Relaxed structures: ScTaO4

Films of ScTaO4 with (110) faces were cut to different thicknesses. Each has the bulk's composition, and bare surfaces. The in-plane lattice was held at the bulk's, and all atoms relaxed.

The (110) surface of ScTaO4 (P2/c), 3.7 Å film, relaxed in HSE06:
12
Lattice="5.1091 -0.0011 0 -0.1197 7.4405 0 0 0 15.5616" pbc="T T F"
O 2.666 7.214 6.636
O 0.153 6.026 6.825
O 2.684 4.458 6.91
O 0.283 2.039 6.973
Sc 0.803 4.049 7.083
Ta 1.321 0.31 7.778
Ta 3.551 5.894 7.784
Sc 4.069 2.155 8.478
O 4.588 4.165 8.588
O 4.719 0.178 8.737
O 2.187 1.746 8.651
O 2.086 6.43 8.925

The (110) surface of ScTaO4 (P2/c), 3.7 Å film, relaxed in PBEsol:
12
Lattice="5.0936 -0.0001 0 -0.1179 7.4265 0 0 0 15.5616" pbc="T T F"
O 2.664 7.182 6.622
O 0.163 6.016 6.82
O 2.686 4.429 6.933
O 0.262 2.031 6.956
Sc 0.803 4.035 7.09
Ta 1.311 0.307 7.762
Ta 3.547 5.886 7.799
Sc 4.055 2.158 8.472
O 2.172 1.765 8.628
O 4.596 4.162 8.605
O 4.695 0.177 8.742
O 2.076 6.438 8.939

The (110) surface of ScTaO4 (P2/c), 3.7 Å film, relaxed in r2SCAN:
12
Lattice="5.1107 -0.0003 0 -0.1185 7.4472 0 0 0 15.5616" pbc="T T F"
O 2.672 7.214 6.631
O 0.158 6.034 6.819
O 2.698 4.448 6.924
O 0.267 2.034 6.959
Sc 0.807 4.046 7.083
Ta 1.316 0.309 7.768
Ta 3.558 5.901 7.794
Sc 4.067 2.164 8.479
O 2.177 1.762 8.638
O 4.607 4.176 8.603
O 4.716 0.176 8.742
O 2.083 6.444 8.931

The (110) surface of ScTaO4 (P2/c), 7.3 Å film, relaxed in HSE06:
24
Lattice="5.1091 -0.0011 0 -0.1197 7.4405 0 0 0 19.2234" pbc="T T F"
O 4.715 2.986 6.518
O 2.591 6.531 6.696
O 2.021 1.845 7.201
Sc 1.114 3.831 7.202
O 0.195 5.729 7.337
Ta 1.368 0.118 7.519
O 4.656 0.507 8.11
Sc 3.83 2.414 8.092
O 2.925 4.329 8.224
Ta 3.689 6.019 8.336
O 0.39 3.317 9.095
O 2.029 7.109 9.125
O 2.724 2.197 10.099
O 4.363 5.989 10.129
Ta 1.064 3.287 10.888
O 1.828 4.977 11
O 0.217 1.359 11.113
Sc 0.922 6.893 11.131
Ta 3.505 1.748 11.705
O 4.558 3.577 11.886
O 2.851 0.021 12.023
Sc 3.639 5.476 12.021
O 2.162 2.775 12.528
O 0.037 6.32 12.705

The (110) surface of ScTaO4 (P2/c), 7.3 Å film, relaxed in PBEsol:
24
Lattice="5.0936 -0.0001 0 -0.1179 7.4265 0 0 0 19.2234" pbc="T T F"
O 4.691 2.985 6.512
O 2.584 6.501 6.702
O 2.011 1.846 7.189
Sc 1.111 3.827 7.201
O 0.191 5.718 7.329
Ta 1.364 0.115 7.536
O 4.636 0.508 8.129
Sc 3.817 2.407 8.088
O 2.908 4.306 8.247
Ta 3.675 6.001 8.348
O 0.384 3.322 9.076
O 2.033 7.102 9.147
O 2.707 2.188 10.076
O 4.357 5.968 10.147
Ta 1.065 3.289 10.875
O 1.832 4.984 10.976
O 0.222 1.356 11.094
Sc 0.923 6.883 11.135
Ta 3.494 1.748 11.688
O 4.549 3.572 11.895
O 2.847 0.018 12.035
Sc 3.629 5.463 12.022
O 2.156 2.789 12.521
O 0.049 6.305 12.712

The (110) surface of ScTaO4 (P2/c), 7.3 Å film, relaxed in r2SCAN:
24
Lattice="5.1107 -0.0003 0 -0.1185 7.4472 0 0 0 19.2234" pbc="T T F"
O 4.705 2.996 6.505
O 2.583 6.522 6.7
O 2.015 1.846 7.192
Sc 1.114 3.84 7.185
O 0.186 5.732 7.339
Ta 1.364 0.117 7.527
O 4.651 0.51 8.121
Sc 3.829 2.415 8.09
O 2.917 4.326 8.243
Ta 3.685 6.018 8.348
O 0.39 3.327 9.081
O 2.028 7.121 9.138
O 2.728 2.195 10.085
O 4.366 5.989 10.142
Ta 1.071 3.298 10.875
O 1.838 4.989 10.98
O 0.223 1.359 11.103
Sc 0.927 6.901 11.134
Ta 3.511 1.752 11.696
O 4.57 3.584 11.884
O 2.859 0.022 12.031
Sc 3.641 5.476 12.038
O 2.173 2.793 12.524
O 0.051 6.319 12.718

The (110) surface of ScTaO4 (P2/c), 11.0 Å film, relaxed in HSE06:
36
Lattice="5.1091 -0.0011 0 -0.1197 7.4405 0 0 0 22.8853" pbc="T T F"
O 4.66 2.961 6.587
O 2.62 6.57 6.663
O 2.026 1.866 7.209
Sc 1.083 3.805 7.177
O 0.205 5.743 7.275
Ta 1.37 0.141 7.468
O 4.678 0.522 8.098
Sc 3.803 2.426 8.229
O 2.905 4.367 8.219
Ta 3.712 6.032 8.289
O 0.389 3.347 9.078
O 2.042 7.13 9.083
O 4.433 6.019 10.081
O 2.75 2.297 10.243
Ta 1.133 3.222 10.823
O 0.189 1.346 11.047
O 1.843 4.976 11.009
Sc 1.009 6.966 10.96
O 4.565 3.622 11.838
Sc 3.625 5.443 11.926
O 2.791 7.433 11.876
Ta 3.621 1.746 12.062
O 2.004 2.671 12.642
O 0.201 6.39 12.804
O 4.365 1.621 13.808
O 2.592 5.278 13.802
Ta 0.922 6.377 14.597
O 1.849 0.601 14.666
Sc 0.951 2.542 14.656
O 0.076 4.446 14.787
Ta 3.383 4.827 15.417
O 4.429 6.666 15.61
Sc 3.671 1.163 15.708
O 2.727 3.102 15.676
O 2.014 5.838 16.222
O 0.094 2.007 16.298

The (110) surface of ScTaO4 (P2/c), 11.0 Å film, relaxed in PBEsol:
36
Lattice="5.0936 -0.0001 0 -0.1179 7.4265 0 0 0 22.8853" pbc="T T F"
O 4.629 2.956 6.593
O 2.616 6.543 6.665
O 2.015 1.866 7.201
Sc 1.076 3.795 7.183
O 0.204 5.728 7.264
Ta 1.367 0.135 7.485
O 4.658 0.522 8.112
Sc 3.784 2.417 8.237
O 2.883 4.345 8.244
Ta 3.699 6.012 8.295
O 0.379 3.35 9.071
O 2.049 7.121 9.102
O 4.428 6.001 10.09
O 2.745 2.285 10.239
Ta 1.131 3.218 10.82
O 0.188 1.342 11.038
O 1.84 4.976 11.002
Sc 1.005 6.956 10.965
O 4.552 3.618 11.847
Sc 3.617 5.43 11.921
O 2.782 7.411 11.883
Ta 3.609 1.742 12.065
O 1.995 2.675 12.646
O 0.194 6.386 12.795
O 4.361 1.609 13.814
O 2.573 5.265 13.783
O 1.857 0.615 14.641
Sc 0.956 2.543 14.648
Ta 0.923 6.374 14.591
O 0.083 4.438 14.773
Ta 3.374 4.825 15.401
O 4.418 6.658 15.622
Sc 3.665 1.165 15.702
O 2.725 3.094 15.684
O 2.006 5.844 16.22
O 0.112 2.004 16.292

The (110) surface of ScTaO4 (P2/c), 11.0 Å film, relaxed in r2SCAN:
36
Lattice="5.1107 -0.0003 0 -0.1185 7.4472 0 0 0 22.8853" pbc="T T F"
O 4.646 2.967 6.581
O 2.617 6.566 6.659
O 2.021 1.868 7.201
Sc 1.08 3.809 7.164
O 0.199 5.744 7.268
Ta 1.368 0.14 7.471
O 4.675 0.525 8.103
Sc 3.797 2.424 8.235
O 2.896 4.366 8.234
Ta 3.71 6.03 8.289
O 0.384 3.358 9.071
O 2.046 7.142 9.088
O 4.437 6.02 10.083
O 2.75 2.295 10.239
Ta 1.134 3.228 10.817
O 0.186 1.347 11.04
O 1.846 4.983 11.002
Sc 1.009 6.977 10.959
O 4.57 3.627 11.845
Sc 3.629 5.444 11.926
O 2.792 7.438 11.884
Ta 3.622 1.745 12.069
O 2.006 2.679 12.646
O 0.2 6.401 12.803
O 4.372 1.616 13.814
O 2.592 5.279 13.797
Ta 0.928 6.39 14.596
O 1.861 0.608 14.651
Sc 0.959 2.549 14.65
O 0.081 4.449 14.782
Ta 3.388 4.834 15.414
O 4.438 6.677 15.617
Sc 3.676 1.164 15.722
O 2.735 3.106 15.685
O 2.02 5.855 16.227
O 0.11 2.007 16.304
